Trigonal TiAlN2 from first principles

TiAlN2 was derived from InAlN2 (P3m1; itself made from InN by substitution) by replacing In by Ti.

Structure relaxed by PBEsol in the program VASP. Relaxed separately: the machine-learned potential PET-OMat-S.

Computing times, on virtual CPUs of a shared server
Method | k-points | One run
PBEsol (VASP) | 13×13×4 | 2.7 min on 1 CPU
PET-OMat-S | n/a | under 1 s on 1 CPU
One run is the wall time to compute the 8-atom cell from scratch, at fixed geometry with those k-points, plus any analysis of its bands, orbitals and charges, which differs between methods.

The density of states is a broadened average over interpolated bands, and can be 20% or more from the value at the Fermi level itself.

The crystal is trigonal (P3m1). Its primitive cell in POSCAR format:
TiAlN2
1.0
-1.5832 -2.7422 0
3.1664 0 0
0 0 10.3199
N Al Ti
4 2 2
Direct
0 0 0.4395
0.6667 0.3333 0.2012
0 0 0.9428
0.6667 0.3333 0.6773
0 0 0.2538
0.6667 0.3333 0.4924
0.6667 0.3333 0.003
0 0 0.75

Formation energy (eV/atom): PBEsol gives −1.446, PET-OMat-S gives −1.380
Volume per atom (Å³): PBEsol gives 11.20, PET-OMat-S gives 11.50
Bulk modulus (GPa): PBEsol gives 202, PET-OMat-S gives 191
Density of states at E_F (states/eV per atom): PBEsol gives 0.21
Shear modulus (GPa): PBEsol gives 86, PET-OMat-S gives 88
Highest phonon at Γ (cm⁻¹): PBEsol gives 754, PET-OMat-S gives 728

It has no band gap in PBEsol, and the states at the Fermi level are mainly Ti d.

A sample of this composition has been made, with a cell that fits Fm-3m (Rafaja et al., 2011).

At 0 K, PBEsol finds no imaginary vibration at the zone centre.